Relaxed structures: MoNiSi

In MoNiSi, every Ni atom was replaced by Pd or Pt. Each began in the structure of MoNiSi, and the atoms and the lattice relaxed within its symmetry.

MoPtSi (F-43m), held on the lattice of MoNiSi, relaxed in PBE (VASP):
{"group": "F-43m", "cell": {"a": 5.603}, "sites": [["Mo", "4c", 0.25, 0.25, 0.25], ["Pt", "4a", 0, 0, 0], ["Si", "4d", 0.25, 0.25, 0.75]]}
